Relaxed structures: MoPd2NiGe2

Biaxial strain was applied to MoPd2NiGe2 in the (100) plane. Positive strain is tensile. The atoms and the rest of the lattice relaxed, so that the only stress is the imposed one.

MoPd2NiGe2 (P-4m2), unstable to distortion according to a learned potential, relaxed in r2SCAN (VASP):
{"group": "P-4m2", "cell": {"a": 3.626, "c": 6.767}, "sites": [["Ge", "2g", 0, 0.5, 0.7376], ["Mo", "1a", 0, 0, 0], ["Ni", "1b", 0.5, 0.5, 0], ["Pd", "2g", 0, 0.5, 0.3739]]}

MoPd2NiGe2 (P-4m2), -0.8% biaxial strain in the (100) plane, relaxed in r2SCAN (VASP) (doubtful: the cells may differ in a second way, such as a distortion that only some of them made, so their differences needn't come from the stated change):
{"group": "Pmm2", "cell": {"a": 3.597, "b": 3.674, "c": 6.714}, "sites": [["Ge", "1b", 0, 0.5, 0.7351], ["Ge", "1c", 0.5, 0, 0.2612], ["Mo", "1a", 0, 0, 0.9915], ["Ni", "1d", 0.5, 0.5, 0.0199], ["Pd", "1b", 0, 0.5, 0.3688], ["Pd", "1c", 0.5, 0, 0.6235]]}

MoPd2NiGe2 (P-4m2), -0.8% biaxial strain in the (100) plane, relaxed in PBEsol (GPAW) (doubtful: the cells may differ in a second way, such as a distortion that only some of them made, so their differences needn't come from the stated change):
{"group": "Pmm2", "cell": {"a": 3.567, "b": 3.648, "c": 6.698}, "sites": [["Ge", "1b", 0, 0.5, 0.7334], ["Ge", "1c", 0.5, 0, 0.2626], ["Mo", "1a", 0, 0, 0.9906], ["Ni", "1d", 0.5, 0.5, 0.0217], ["Pd", "1b", 0, 0.5, 0.3676], ["Pd", "1c", 0.5, 0, 0.6241]]}

MoPd2NiGe2 (P-4m2), -1.6% biaxial strain in the (100) plane, relaxed in r2SCAN (VASP) (doubtful: the cells may differ in a second way, such as a distortion that only some of them made, so their differences needn't come from the stated change):
{"group": "Pmm2", "cell": {"a": 3.568, "b": 3.722, "c": 6.66}, "sites": [["Ge", "1b", 0, 0.5, 0.737], ["Ge", "1c", 0.5, 0, 0.2614], ["Mo", "1a", 0, 0, 0.9927], ["Ni", "1d", 0.5, 0.5, 0.0151], ["Pd", "1b", 0, 0.5, 0.3687], ["Pd", "1c", 0.5, 0, 0.6251]]}

MoPd2NiGe2 (P-4m2), -1.6% biaxial strain in the (100) plane, relaxed in PBEsol (GPAW) (doubtful: the cells may differ in a second way, such as a distortion that only some of them made, so their differences needn't come from the stated change):
{"group": "Pmm2", "cell": {"a": 3.539, "b": 3.696, "c": 6.644}, "sites": [["Ge", "1b", 0, 0.5, 0.7349], ["Ge", "1c", 0.5, 0, 0.2627], ["Mo", "1a", 0, 0, 0.9909], ["Ni", "1d", 0.5, 0.5, 0.0192], ["Pd", "1b", 0, 0.5, 0.3669], ["Pd", "1c", 0.5, 0, 0.6254]]}

MoPd2NiGe2 (P-4m2), -2.4% biaxial strain in the (100) plane, relaxed in r2SCAN (VASP) (doubtful: the cells may differ in a second way, such as a distortion that only some of them made, so their differences needn't come from the stated change):
{"group": "Pmm2", "cell": {"a": 3.539, "b": 3.771, "c": 6.606}, "sites": [["Ge", "1b", 0, 0.5, 0.738], ["Ge", "1c", 0.5, 0, 0.2615], ["Mo", "1a", 0, 0, 0.992], ["Ni", "1d", 0.5, 0.5, 0.0147], ["Pd", "1b", 0, 0.5, 0.3676], ["Pd", "1c", 0.5, 0, 0.6262]]}

MoPd2NiGe2 (P-4m2), -2.4% biaxial strain in the (100) plane, relaxed in PBEsol (GPAW) (doubtful: the cells may differ in a second way, such as a distortion that only some of them made, so their differences needn't come from the stated change):
{"group": "Pmm2", "cell": {"a": 3.51, "b": 3.744, "c": 6.59}, "sites": [["Ge", "1b", 0, 0.5, 0.7359], ["Ge", "1c", 0.5, 0, 0.2628], ["Mo", "1a", 0, 0, 0.9904], ["Ni", "1d", 0.5, 0.5, 0.0186], ["Pd", "1b", 0, 0.5, 0.3658], ["Pd", "1c", 0.5, 0, 0.6265]]}

MoPd2NiGe2 (P-4m2), -2.4% biaxial strain in the (100) plane, other dimensions held, relaxed in r2SCAN (VASP) (doubtful: the cells may differ in a second way, such as a distortion that only some of them made, so their differences needn't come from the stated change):
{"group": "Pmm2", "cell": {"a": 3.539, "b": 3.626, "c": 6.606}, "sites": [["Ge", "1b", 0, 0.5, 0.7345], ["Ge", "1c", 0.5, 0, 0.2629], ["Mo", "1a", 0, 0, 0.9927], ["Ni", "1d", 0.5, 0.5, 0.0158], ["Pd", "1b", 0, 0.5, 0.3683], ["Pd", "1c", 0.5, 0, 0.6257]]}

MoPd2NiGe2 (P-4m2), -2.4% biaxial strain in the (100) plane, other dimensions held, relaxed in PBEsol (GPAW) (doubtful: the cells may differ in a second way, such as a distortion that only some of them made, so their differences needn't come from the stated change):
{"group": "Pmm2", "cell": {"a": 3.51, "b": 3.596, "c": 6.59}, "sites": [["Ge", "1b", 0, 0.5, 0.7329], ["Ge", "1c", 0.5, 0, 0.264], ["Mo", "1a", 0, 0, 0.9914], ["Ni", "1d", 0.5, 0.5, 0.0185], ["Pd", "1b", 0, 0.5, 0.3671], ["Pd", "1c", 0.5, 0, 0.626]]}
